Relaxed structures: Sr2HfNbO6

In Sr2HfNbO6 at 9 GPa, every Hf atom was replaced by Ti, Zr or Sn. Each began in the structure of Sr2HfNbO6, and the atoms and the lattice relaxed at 9 GPa within its symmetry.

Sr2TiNbO6 (P4/mmm), at 9 GPa, relaxed in r2SCAN:
{"group": "P4/mmm", "cell": {"a": 3.922, "c": 7.83}, "sites": [["Nb", "1a", 0, 0, 0], ["O", "2e", 0, 0.5, 0.5], ["O", "2f", 0, 0.5, 0], ["O", "2g", 0, 0, 0.2524], ["Sr", "2h", 0.5, 0.5, 0.2646], ["Ti", "1b", 0, 0, 0.5]]}

Sr2TiNbO6 (P4/mmm), at 9 GPa, relaxed in PBEsol:
{"group": "P4/mmm", "cell": {"a": 3.904, "c": 7.795}, "sites": [["Nb", "1a", 0, 0, 0], ["O", "2e", 0, 0.5, 0.5], ["O", "2f", 0, 0.5, 0], ["O", "2g", 0, 0, 0.2526], ["Sr", "2h", 0.5, 0.5, 0.2649], ["Ti", "1b", 0, 0, 0.5]]}

Sr2ZrNbO6 (P4/mmm), at 9 GPa, relaxed in r2SCAN:
{"group": "P4/mmm", "cell": {"a": 4.03, "c": 8.066}, "sites": [["Nb", "1a", 0, 0, 0], ["O", "2e", 0, 0.5, 0.5], ["O", "2f", 0, 0.5, 0], ["O", "2g", 0, 0, 0.2451], ["Sr", "2h", 0.5, 0.5, 0.2477], ["Zr", "1b", 0, 0, 0.5]]}

Sr2ZrNbO6 (P4/mmm), at 9 GPa, relaxed in PBEsol:
{"group": "P4/mmm", "cell": {"a": 4.011, "c": 8.027}, "sites": [["Nb", "1a", 0, 0, 0], ["O", "2e", 0, 0.5, 0.5], ["O", "2f", 0, 0.5, 0], ["O", "2g", 0, 0, 0.245], ["Sr", "2h", 0.5, 0.5, 0.2479], ["Zr", "1b", 0, 0, 0.5]]}

Sr2SnNbO6 (P4/mmm), at 9 GPa, relaxed in r2SCAN (doubtful):
{"group": "P4/mmm", "cell": {"a": 3.981, "c": 8.028}, "sites": [["Nb", "1a", 0, 0, 0], ["O", "2e", 0, 0.5, 0.5], ["O", "2f", 0, 0.5, 0], ["O", "2g", 0, 0, 0.2506], ["Sn", "1b", 0, 0, 0.5], ["Sr", "2h", 0.5, 0.5, 0.2494]]}

Sr2SnNbO6 (P4/mmm), at 9 GPa, relaxed in PBEsol:
{"group": "P4/mmm", "cell": {"a": 3.971, "c": 8.002}, "sites": [["Nb", "1a", 0, 0, 0], ["O", "2e", 0, 0.5, 0.5], ["O", "2f", 0, 0.5, 0], ["O", "2g", 0, 0, 0.2495], ["Sn", "1b", 0, 0, 0.5], ["Sr", "2h", 0.5, 0.5, 0.2487]]}
